Relaxed structures: Mo3VSe4Te4

The amount of S in Mo3VSe4Te4 was varied, by putting it in place of one Te atom (site 4 of 4) in cells of 36 and 12 atoms. In each cell the atoms and the lattice relaxed.

S substituting for Te (site 4 of 4) in Mo3VSe4Te4 (P3m1), 8.33% S, spin-polarized, relaxed in r2SCAN+rVV10:
{"group": "P31m", "cell": {"a": 5.915, "c": 27.049}, "sites": [["Mo", "1a", 0, 0, 0.1218], ["Mo", "1a", 0, 0, 0.6222], ["Mo", "2b", "1/3", "2/3", 0.1215], ["Mo", "2b", "1/3", "2/3", 0.6221], ["Mo", "3c", 0, 0.3216, 0.8745], ["S", "1a", 0, 0, 0.9292], ["Se", "1a", 0, 0, 0.3145], ["Se", "1a", 0, 0, 0.812], ["Se", "2b", "1/3", "2/3", 0.3145], ["Se", "2b", "1/3", "2/3", 0.8162], ["Se", "3c", 0, 0.3322, 0.0623], ["Se", "3c", 0, 0.3332, 0.5628], ["Te", "1a", 0, 0, 0.438], ["Te", "2b", "1/3", "2/3", 0.438], ["Te", "2b", "1/3", "2/3", 0.9428], ["Te", "3c", 0, 0.3337, 0.1902], ["Te", "3c", 0, 0.3338, 0.6908], ["V", "3c", 0, 0.3333, 0.3702]]}

S substituting for Te (site 4 of 4) in Mo3VSe4Te4 (P3m1), 8.33% S, spin-polarized, relaxed in rVV10:
{"group": "P31m", "cell": {"a": 6.006, "c": 27.071}, "sites": [["Mo", "1a", 0, 0, 0.1223], ["Mo", "1a", 0, 0, 0.6218], ["Mo", "2b", "1/3", "2/3", 0.122], ["Mo", "2b", "1/3", "2/3", 0.6217], ["Mo", "3c", 0, 0.3212, 0.875], ["S", "1a", 0, 0, 0.9303], ["Se", "1a", 0, 0, 0.3133], ["Se", "1a", 0, 0, 0.8113], ["Se", "2b", "1/3", "2/3", 0.3133], ["Se", "2b", "1/3", "2/3", 0.8157], ["Se", "3c", 0, 0.3321, 0.0618], ["Se", "3c", 0, 0.3332, 0.5614], ["Te", "1a", 0, 0, 0.4382], ["Te", "2b", "1/3", "2/3", 0.4382], ["Te", "2b", "1/3", "2/3", 0.9443], ["Te", "3c", 0, 0.3337, 0.1919], ["Te", "3c", 0, 0.3338, 0.6915], ["V", "3c", 0, 0.3333, 0.3693]]}

S substituting for Te (site 4 of 4) in Mo3VSe4Te4 (P3m1), 25% S, spin-polarized, relaxed in r2SCAN+rVV10:
12
Lattice="3.382 0 0 -1.691 2.9289 0 0 0 26.7096" pbc="T T T"
Se 0 0 1.462
Mo 1.691 0.976 3.075
Te 0 0 4.946
Se 1.691 0.976 8.318
V 0 0 9.833
Te 1.691 0.976 11.676
Se 0 0 15.077
Mo 1.691 0.976 16.694
Te 0 0 18.563
Se 1.691 0.976 21.948
Mo 0 0 23.592
S 1.691 0.976 25.073

S substituting for Te (site 4 of 4) in Mo3VSe4Te4 (P3m1), 25% S, spin-polarized, relaxed in rVV10:
12
Lattice="3.4334 0 0 -1.7167 2.9734 0 0 0 26.7175" pbc="T T T"
Se 0 0 1.446
Mo 1.717 0.991 3.086
Te 0 0 4.99
Se 1.717 0.991 8.286
V 0 0 9.81
Te 1.717 0.991 11.683
Se 0 0 15.047
Mo 1.717 0.991 16.694
Te 0 0 18.595
Se 1.717 0.991 21.941
Mo 0 0 23.616
S 1.717 0.991 25.111
